Relaxed structures: PtPdSi

Films of PtPdSi with (100) faces were cut to different thicknesses. Each has the bulk's composition, and bare surfaces. Indices refer to the conventional cell of the ordered crystal (C2/m). On the cubic axes of the simpler crystal in which Pd and Pt aren't told apart, (100) is of the type {111}. The in-plane lattice was held at the bulk's, and all atoms relaxed.

The (100) surface of PtPdSi (C2/m), 6.5 Å film, relaxed in PBEsol (VASP):
12
Lattice="7.0998 0 0 0 3.9294 0 0 0 17.9038" pbc="T T F"
Pt 1.384 0 6.716
Pd 4.916 1.965 6.683
Si 6.135 0 7.295
Si 2.548 1.965 7.28
Pd 3.757 0 8.139
Pt 0.15 1.965 8.172
Pt 2.521 1.965 9.731
Pd 6.014 0 9.765
Si 3.636 0 10.609
Si 0.123 1.965 10.624
Pt 1.287 0 11.188
Pd 4.855 1.965 11.221

The (100) surface of PtPdSi (C2/m), 9.8 Å film, relaxed in PBEsol (VASP):
18
Lattice="7.0998 0 0 0 3.9294 0 0 0 21.1717" pbc="T T F"
Pt 1.478 0 6.739
Pd 4.998 1.965 6.695
Si 6.226 0 7.282
Si 2.642 1.965 7.283
Pd 3.859 0 8.16
Pt 0.239 1.965 8.176
Pt 2.604 1.965 9.749
Pd 6.136 0 9.786
Si 3.747 0 10.586
Si 0.26 1.965 10.586
Pt 1.403 0 11.423
Pd 4.971 1.965 11.386
Pt 3.767 0 12.996
Pd 0.148 1.965 13.011
Si 1.365 0 13.888
Si 4.88 1.965 13.89
Pt 2.528 1.965 14.433
Pd 6.109 0 14.476

The (100) surface of PtPdSi (C2/m), 13.1 Å film, relaxed in PBEsol (VASP):
24
Lattice="7.0998 0 0 0 3.9294 0 0 0 24.4395" pbc="T T F"
Pt 1.543 0 6.737
Pd 5.063 1.965 6.699
Si 6.293 0 7.291
Si 2.706 1.965 7.29
Pd 3.925 0 8.162
Pt 0.306 1.965 8.173
Pd 6.211 0 9.795
Pt 2.682 1.965 9.761
Si 3.831 0 10.588
Si 0.337 1.965 10.583
Pt 1.487 0 11.421
Pd 5.063 1.965 11.402
Pt 3.855 0 13.019
Pd 0.28 1.965 13.037
Si 1.512 0 13.851
Si 5.005 1.965 13.856
Pd 6.231 0 14.645
Pt 2.661 1.965 14.679
Pd 1.418 0 16.278
Pt 5.036 1.965 16.267
Si 6.15 0 17.149
Si 2.636 1.965 17.15
Pt 3.8 0 17.702
Pd 0.28 1.965 17.74
